Computed properties of WTi2VC4 (C2/m)

The starting structure is that of WTiC2 (R-3m), with 1/2 of the W replaced by V in one ordered arrangement.

How was it computed?
r2SCAN: meta-GGA DFT (our DFT code), gave the structure
HSE06: hybrid DFT (our DFT code), at the r2SCAN geometry
PBEsol: plane-wave DFT (our DFT code), relaxed for itself

Computing times, on virtual CPUs of a shared AMD EPYC server
Method | k-points | One run
r2SCAN (our DFT code) | 14×14×8 | 2.3 min on 1 CPU
r2SCAN (VASP) | 14×14×8 | not given
PBEsol (our DFT code) | 14×14×8 | 48 s on 2 CPUs
HSE06 (our DFT code) | 13×13×8 | 1.7 min on 12 CPUs
HSEsol (our DFT code) | 13×13×8 | 66 s on 12 CPUs
One run is the wall time to compute the 8-atom cell from scratch, at fixed geometry with those k-points, plus any analysis of its bands, orbitals and charges, which differs between methods.

The formation energy's elemental references include diamond-cubic C. HSE06 tends to make a metal's bands too wide and its moments too large, so a GGA is often nearer to measurement. The density of states is a broadened average over interpolated bands, and can be 20% or more from the value at the Fermi level itself.

What does the calculation predict?
Property | r2SCAN | HSE06 | PBEsol
Formation energy (eV/atom) | −0.711 | n/a | −0.649
Volume per atom (Å³) | 9.85 | n/a | 9.66
Bulk modulus (GPa) | n/a | n/a | 313
Density of states at E_F (states/eV per atom) | 0.38 | 0.31 | 0.39
Shear modulus (GPa) | n/a | n/a | 223

It has no band gap in r2SCAN, and the states at the Fermi level are mainly V d and Ti d. It has none in HSE06 or HSEsol either.

What is known of its stability?
At 0 K, PBEsol finds no imaginary vibration at the zone centre.

Where are the atoms?
The crystal is monoclinic (C2/m). Its primitive cell in JSON:
{"lattice_angstrom": [[5.0513, -1.5134, -0.0022], [5.0513, 1.5134, -0.0022], [-0.9052, 0.0, 5.1554]], "species": ["C", "C", "C", "C", "Ti", "Ti", "V", "W"], "fractional": [[0.622, 0.622, 0.8775], [0.8761, 0.8761, 0.6295], [0.1239, 0.1239, 0.3705], [0.378, 0.378, 0.1225], [0.2517, 0.2517, 0.7533], [0.7483, 0.7483, 0.2467], [0.0, 0.0, 0.0], [0.5, 0.5, 0.5]]}